Magnetic moments of EuCr4Tl8 (I4/mmm)

The starting structure is that of LuCr4Al8 (I4/mmm), with Lu replaced by Eu, and Al replaced by Tl.

VASP relaxed the atoms and the lattice in PBE+U, with PBE PAW potentials (Cr_pv, Eu, Tl_d), a 520 eV cutoff, Gaussian smearing of 0.1 eV, U = 6 eV on Eu f and 4×3×3 k-points along the computed cell's own vectors. The spins are collinear and spin–orbit coupling is left out, so no moment has an orbital part. An atom's moment is the part within a sphere round it, so the atoms' moments needn't add up to the cell's. In a test, such moments on V to Ni lay typically 0.2 to 0.4 μB from measured ordered moments. In a test, a search of spin orders like the one below ended with antiparallel spins for three in four known antiferromagnets, and with parallel ones for seven in eight ferromagnets.

Computing times, on virtual CPUs of a shared Intel Xeon server
Method | k-points | Work | Runs | Total CPU time
PBE+U (VASP) | 4×3×3 | 1 cell of 26 atoms, relaxed | 9 | 34 h
A total includes any relaxation, mostly from another method's geometry, and further runs for band edges, spin states, other properties or references, whose cells and meshes can differ.

The PBE+U formation energy is against the pure elements, each relaxed by the same method, and has no fitted corrections. In a test on known compounds, such values lay typically 0.05 eV per atom from measured enthalpies, and over 0.18 in one case of ten.

The crystal is tetragonal (I4/mmm). Its 26-atom cell in fractional coordinates:
a, b, c = 5.927, 10.453, 10.453 Å; α, β, γ = 90°, 90°, 90°
Cr 0.75 0.25 0.75
Cr 0.25 0.25 0.75
Cr 0.25 0.75 0.75
Cr 0.25 0.25 0.25
Cr 0.25 0.75 0.25
Cr 0.75 0.75 0.25
Cr 0.75 0.25 0.25
Cr 0.75 0.75 0.75
Eu 0 0 0
Eu 0.5 0.5 0.5
Tl 0 0.3386 0
Tl 0 0.6614 0
Tl 0 0 0.3386
Tl 0 0 0.6614
Tl 0 0.2826 0.5
Tl 0.5 0.2174 0
Tl 0.5 0 0.7826
Tl 0 0.5 0.7174
Tl 0.5 0.8386 0.5
Tl 0.5 0.1614 0.5
Tl 0.5 0.5 0.8386
Tl 0.5 0.5 0.1614
Tl 0.5 0.7826 0
Tl 0 0.7174 0.5
Tl 0 0.5 0.2826
Tl 0.5 0 0.2174

Spin moments in μB, in the same order of atoms:
PBE+U: 3.70 −3.70 3.70 3.70 −3.70 3.70 −3.70 −3.70 6.76 −6.76 0.00 0.00 0.00 0.00 0.00 0.00 0.00 0.00 0.00 0.00 0.00 0.00 0.00 0.00 0.00 0.00

Property | Method and value
Net spin moment of the 26-atom cell | PBE+U gives 0.00 μB
Formation energy | PBE+U gives 0.343 eV/atom
Volume | PBE+U gives 24.91 Å³ per atom

In PBE+U the state given has antiparallel spins that cancel, and no gap or one of under 0.1 eV. Its spins started with sizes of 3 μB on Cr and 7 μB on Eu. The cell was doubled to hold this order. The crystal was first relaxed from a start with the spin of Eu opposed to those of the 3d metals, and two other patterns of signs were then tried at that geometry. The lower lay 55 meV per atom of Cr or Eu below the first state, so it was relaxed in its turn and is the one given. The first had antiparallel spins that don't cancel, with a net moment of 16.57 μB for this cell. An order that wasn't tried may lie lower. The relaxation kept the symmetry of the atoms and their starting spins. Any distortions of under 0.02 Å were then averaged out.

As the formation energy is positive, the crystal is unstable against its elements in this method.